Relaxed structures: In4AlGa3N7P

Biaxial strain was applied to In4AlGa3N7P in the (001) plane. Positive strain is tensile. Indices refer to the conventional cell of the ordered crystal (Pm). The atoms and the rest of the lattice relaxed, so that the only stress is the imposed one.

In4AlGa3N7P (Pm), relaxed in PBE (VASP):
{"group": "Pm", "cell": {"a": 8.131, "b": 3.456, "c": 8.346, "beta": 92.92}, "sites": [["Al", "1a", 0.8287, 0, 0.6747], ["Ga", "1a", 0.3603, 0, 0.1893], ["Ga", "1a", 0.4209, 0, 0.5818], ["Ga", "1b", 0.1608, 0.5, 0.7893], ["In", "1a", 0.8956, 0, 0.0823], ["In", "1b", 0.0929, 0.5, 0.416], ["In", "1b", 0.5629, 0.5, 0.9081], ["In", "1b", 0.6695, 0.5, 0.361], ["N", "1a", 0.2553, 0, 0.3971], ["N", "1a", 0.6497, 0, 0.5152], ["N", "1a", 0.7224, 0, 0.875], ["N", "1b", 0.3814, 0.5, 0.6978], ["N", "1b", 0.4824, 0.5, 0.1609], ["N", "1b", 0.8917, 0.5, 0.2367], ["N", "1b", 0.9557, 0.5, 0.6468], ["P", "1a", 0.1697, 0, 0.968]]}

In4AlGa3N7P (Pm), +1.5% biaxial strain in the (001) plane, relaxed in PBE (VASP):
{"group": "Pm", "cell": {"a": 8.248, "b": 3.508, "c": 8.253, "beta": 92.95}, "sites": [["Al", "1a", 0.6742, 0, 0.8286], ["Ga", "1a", 0.1888, 0, 0.3606], ["Ga", "1a", 0.5819, 0, 0.421], ["Ga", "1b", 0.7893, 0.5, 0.1618], ["In", "1a", 0.0829, 0, 0.8964], ["In", "1b", 0.3609, 0.5, 0.6698], ["In", "1b", 0.415, 0.5, 0.0939], ["In", "1b", 0.9079, 0.5, 0.5658], ["N", "1a", 0.3976, 0, 0.2536], ["N", "1a", 0.5145, 0, 0.6488], ["N", "1a", 0.8759, 0, 0.7219], ["N", "1b", 0.1616, 0.5, 0.481], ["N", "1b", 0.2366, 0.5, 0.8912], ["N", "1b", 0.6473, 0.5, 0.9553], ["N", "1b", 0.698, 0.5, 0.3821], ["P", "1a", 0.9678, 0, 0.1682]]}

In4AlGa3N7P (Pm), +3% biaxial strain in the (001) plane, relaxed in PBE (VASP):
{"group": "Pm", "cell": {"a": 8.154, "b": 3.56, "c": 8.375, "beta": 92.93}, "sites": [["Al", "1a", 0.6737, 0, 0.8283], ["Ga", "1a", 0.1884, 0, 0.3608], ["Ga", "1a", 0.5819, 0, 0.4211], ["Ga", "1b", 0.7894, 0.5, 0.1627], ["In", "1a", 0.0835, 0, 0.8972], ["In", "1b", 0.3606, 0.5, 0.67], ["In", "1b", 0.4141, 0.5, 0.0945], ["In", "1b", 0.9076, 0.5, 0.5684], ["N", "1a", 0.3983, 0, 0.252], ["N", "1a", 0.5137, 0, 0.6481], ["N", "1a", 0.8769, 0, 0.7215], ["N", "1b", 0.1622, 0.5, 0.4797], ["N", "1b", 0.2363, 0.5, 0.8908], ["N", "1b", 0.6479, 0.5, 0.9551], ["N", "1b", 0.6981, 0.5, 0.3829], ["P", "1a", 0.9675, 0, 0.1671]]}

In4AlGa3N7P (Pm), +4.5% biaxial strain in the (001) plane, relaxed in PBE (VASP):
{"group": "Pm", "cell": {"a": 8.063, "b": 3.611, "c": 8.497, "beta": 92.88}, "sites": [["Al", "1a", 0.6732, 0, 0.8276], ["Ga", "1a", 0.1881, 0, 0.3608], ["Ga", "1a", 0.5819, 0, 0.4212], ["Ga", "1b", 0.7896, 0.5, 0.1637], ["In", "1a", 0.0839, 0, 0.8978], ["In", "1b", 0.3601, 0.5, 0.6702], ["In", "1b", 0.4132, 0.5, 0.0948], ["In", "1b", 0.9074, 0.5, 0.5705], ["N", "1a", 0.399, 0, 0.2505], ["N", "1a", 0.5128, 0, 0.6476], ["N", "1a", 0.8781, 0, 0.7211], ["N", "1b", 0.1629, 0.5, 0.4786], ["N", "1b", 0.2358, 0.5, 0.8906], ["N", "1b", 0.6486, 0.5, 0.9549], ["N", "1b", 0.6982, 0.5, 0.3838], ["P", "1a", 0.9672, 0, 0.1662]]}

In4AlGa3N7P (Pm), +4.5% biaxial strain in the (001) plane, other dimensions held, relaxed in PBE (VASP):
{"group": "Pm", "cell": {"a": 8.347, "b": 3.611, "c": 8.497, "beta": 93.05}, "sites": [["Al", "1a", 0.6739, 0, 0.8267], ["Ga", "1a", 0.1886, 0, 0.3598], ["Ga", "1a", 0.581, 0, 0.421], ["Ga", "1b", 0.7902, 0.5, 0.1633], ["In", "1a", 0.0841, 0, 0.8971], ["In", "1b", 0.36, 0.5, 0.6701], ["In", "1b", 0.4151, 0.5, 0.0937], ["In", "1b", 0.9077, 0.5, 0.569], ["N", "1a", 0.3975, 0, 0.2526], ["N", "1a", 0.5133, 0, 0.6482], ["N", "1a", 0.8766, 0, 0.7226], ["N", "1b", 0.1619, 0.5, 0.4801], ["N", "1b", 0.2364, 0.5, 0.8904], ["N", "1b", 0.6479, 0.5, 0.9565], ["N", "1b", 0.6988, 0.5, 0.3828], ["P", "1a", 0.9671, 0, 0.1661]]}
